Relaxed structures: W2Se3Te

One point defect at a time was put into W2Se3Te: Te vacancy; Te-on-W antisite (next to 6 Se). The perfect cell has 36 atoms. Its lattice was held, and the atoms relaxed.

W2Se3Te (P-3m1), relaxed in rev-vdW-DF2 (VASP):
{"group": "P-3m1", "cell": {"a": 3.359, "c": 26.719}, "sites": [["Se", "2d", "1/3", "2/3", 0.0593], ["Se", "2d", "1/3", "2/3", 0.1841], ["Se", "2d", "1/3", "2/3", 0.559], ["Te", "2d", "1/3", "2/3", 0.6923], ["W", "2d", "1/3", "2/3", 0.379], ["W", "2d", "1/3", "2/3", 0.8783]]}

A neutral Te vacancy in W2Se3Te (P-3m1), 36-atom cell, relaxed in rev-vdW-DF2 (VASP):
{"group": "P31m", "cell": {"a": 5.818, "c": 26.719}, "sites": [["Se", "1a", 0, 0, 0.1962], ["Se", "1a", 0, 0, 0.568], ["Se", "1a", 0, 0, 0.6928], ["Se", "2b", "1/3", "2/3", 0.1889], ["Se", "2b", "1/3", "2/3", 0.568], ["Se", "2b", "1/3", "2/3", 0.6928], ["Se", "3c", 0, 0.3325, 0.9363], ["Se", "3c", 0, 0.3336, 0.8115], ["Se", "3c", 0, 0.3338, 0.3107], ["Te", "2b", "1/3", "2/3", 0.0593], ["Te", "3c", 0, 0.3332, 0.444], ["W", "1a", 0, 0, 0.3726], ["W", "1a", 0, 0, 0.8737], ["W", "2b", "1/3", "2/3", 0.3727], ["W", "2b", "1/3", "2/3", 0.8739], ["W", "3c", 0, 0.306, 0.1295], ["W", "3c", 0, "1/3", 0.6304]]}

A neutral Te-on-W antisite (next to 6 Se) in W2Se3Te (P-3m1), 36-atom cell, relaxed in rev-vdW-DF2 (VASP):
{"group": "P31m", "cell": {"a": 5.818, "c": 26.719}, "sites": [["Se", "1a", 0, 0, 0.1938], ["Se", "1a", 0, 0, 0.5669], ["Se", "1a", 0, 0, 0.6919], ["Se", "2b", "1/3", "2/3", 0.1937], ["Se", "2b", "1/3", "2/3", 0.5669], ["Se", "2b", "1/3", "2/3", 0.6916], ["Se", "3c", 0, 0.3333, 0.3098], ["Se", "3c", 0, 0.3666, 0.939], ["Se", "3c", 0, 0.3672, 0.8084], ["Te", "1a", 0, 0, 0.0601], ["Te", "1a", 0, 0, 0.8734], ["Te", "2b", "1/3", "2/3", 0.0606], ["Te", "3c", 0, 0.3333, 0.443], ["W", "1a", 0, 0, 0.3716], ["W", "2b", "1/3", "2/3", 0.3716], ["W", "2b", "1/3", "2/3", 0.8738], ["W", "3c", 0, 0.3329, 0.1319], ["W", "3c", 0, 0.3331, 0.6293]]}
